Relaxed structures: Mg2Pt5Sb

One point defect at a time was put into Mg2Pt5Sb: Pt vacancy (site 2 of 3); He interstitial. The perfect cell has 32 atoms. Its lattice was held, and the atoms relaxed.

A neutral Pt vacancy (site 2 of 3) in Mg2Pt5Sb (Pbam), 32-atom cell, relaxed in r2SCAN:
31
Lattice="-5.6522 0 -4.0499 5.6522 0 -4.0499 0 -11.1337 0" pbc="T T T"
Pt 0.013 -11.115 -6.076
Sb 2.818 -11.13 -6.062
Sb 0.035 -5.625 -6.077
Pt 2.771 -5.557 -6.054
Pt -2.559 -2.75 -6.087
Pt 0.259 -2.829 -6.052
Pt 2.569 -8.406 -6.018
Pt -0.278 -8.272 -6.018
Pt -1.657 -9.851 -4.05
Pt 4.17 -9.868 -4.05
Mg 1.054 -9.6 -4.05
Mg -4.537 -9.296 -4.05
Mg -2.01 -7.101 -4.05
Mg 3.979 -7.136 -4.05
Pt 1.301 -6.902 -4.05
Pt -1.226 -4.355 -4.05
Pt 4.529 -4.316 -4.05
Mg -3.909 -4.007 -4.05
Mg 1.75 -3.995 -4.05
Mg -1.099 -1.589 -4.05
Mg 4.572 -1.588 -4.05
Pt -4.053 -1.29 -4.05
Pt 1.576 -1.286 -4.05
Pt 2.569 -8.406 -2.082
Pt -0.278 -8.272 -2.081
Pt 0.013 -11.115 -2.024
Sb 2.818 -11.13 -2.037
Sb 0.035 -5.625 -2.023
Pt 2.771 -5.557 -2.045
Pt -2.559 -2.75 -2.013
Pt 0.259 -2.829 -2.048

A neutral Pt vacancy (site 2 of 3) in Mg2Pt5Sb (Pbam), 32-atom cell, relaxed in PBEsol:
31
Lattice="-5.6232 0 -4.0313 5.6232 0 -4.0313 0 -11.0959 0" pbc="T T T"
Sb 0.039 -5.609 -6.059
Pt -2.554 -2.747 -6.057
Pt 0.01 -11.08 -6.05
Sb 2.8 -11.091 -6.037
Pt 2.563 -8.369 -5.986
Pt -0.272 -8.259 -5.985
Pt 2.776 -5.54 -6.017
Pt 0.251 -2.813 -6.03
Pt -1.641 -9.81 -4.031
Pt 4.143 -9.826 -4.031
Mg 1.072 -9.577 -4.031
Mg -4.5 -9.278 -4.031
Mg -1.972 -7.069 -4.031
Mg 3.972 -7.107 -4.031
Pt 1.286 -6.877 -4.031
Pt -1.216 -4.326 -4.031
Pt 4.484 -4.279 -4.031
Mg -3.898 -4.007 -4.031
Mg 1.717 -3.993 -4.031
Mg -1.11 -1.573 -4.031
Mg 4.528 -1.566 -4.031
Pt -4.041 -1.293 -4.031
Pt 1.563 -1.293 -4.031
Pt 2.563 -8.369 -2.076
Pt -0.272 -8.259 -2.077
Pt 0.01 -11.08 -2.013
Sb 2.8 -11.091 -2.026
Sb 0.039 -5.609 -2.003
Pt 2.776 -5.54 -2.045
Pt 0.251 -2.813 -2.032
Pt -2.554 -2.747 -2.005

A neutral He interstitial in Mg2Pt5Sb (Pbam), 32-atom cell, relaxed in r2SCAN:
33
Lattice="-5.6522 0 -4.0499 5.6522 0 -4.0499 0 -11.1337 0" pbc="T T T"
Pt 0.111 -11.052 -6.107
Pt 2.64 -8.313 -6.072
Pt -2.754 -5.48 -6.085
Sb 0.056 -5.463 -6.054
Pt 0.32 -2.766 -6.068
Pt -2.496 -2.663 -6.069
Sb -2.742 -11.107 -6.033
Pt -0.204 -8.148 -5.982
He -3.56 -9.942 -4.05
Pt -1.288 -9.775 -4.05
Pt 3.953 -9.842 -4.05
Mg 1.251 -9.476 -4.05
Mg -4.981 -9.202 -4.05
Mg 3.999 -7.086 -4.05
Mg -1.727 -7.042 -4.05
Pt -4.352 -6.71 -4.05
Pt 1.35 -6.722 -4.05
Pt -1.197 -4.191 -4.05
Pt 4.473 -4.209 -4.05
Mg -3.859 -3.941 -4.05
Mg 1.804 -3.903 -4.05
Mg -0.997 -1.487 -4.05
Mg 4.616 -1.5 -4.05
Pt -4.031 -1.311 -4.05
Pt 1.67 -1.216 -4.05
Sb -2.742 -11.107 -2.066
Pt -0.204 -8.148 -2.117
Pt 0.111 -11.052 -1.993
Pt 2.64 -8.313 -2.028
Pt -2.754 -5.48 -2.014
Sb 0.056 -5.463 -2.046
Pt 0.32 -2.766 -2.032
Pt -2.496 -2.663 -2.031

A neutral He interstitial in Mg2Pt5Sb (Pbam), 32-atom cell, relaxed in PBEsol:
33
Lattice="-5.6232 0 -4.0313 5.6232 0 -4.0313 0 -11.0959 0" pbc="T T T"
Pt 0.111 -11.01 -6.078
Pt 2.626 -8.282 -6.058
Pt -2.742 -5.462 -6.06
Sb -2.723 -11.061 -6.018
Pt -0.201 -8.129 -5.964
Sb 0.053 -5.443 -6.023
Pt -2.495 -2.661 -6.045
Pt 0.307 -2.744 -6.037
He -3.538 -10.017 -4.031
Pt 3.971 -9.779 -4.031
Pt -1.292 -9.725 -4.031
Mg 1.255 -9.452 -4.031
Mg -4.888 -9.161 -4.031
Mg -1.697 -7.003 -4.031
Mg 3.99 -7.047 -4.031
Pt -4.324 -6.677 -4.031
Pt 1.342 -6.717 -4.031
Pt -1.198 -4.164 -4.031
Pt 4.443 -4.184 -4.031
Mg -3.859 -3.938 -4.031
Mg 1.774 -3.899 -4.031
Mg -1.018 -1.465 -4.031
Mg 4.579 -1.481 -4.031
Pt -4.01 -1.328 -4.031
Pt 1.65 -1.215 -4.031
Pt -0.201 -8.129 -2.099
Sb -2.723 -11.061 -2.045
Pt 0.111 -11.01 -1.985
Pt 2.626 -8.282 -2.005
Pt -2.742 -5.462 -2.002
Sb 0.053 -5.443 -2.039
Pt -2.495 -2.661 -2.018
Pt 0.307 -2.744 -2.026
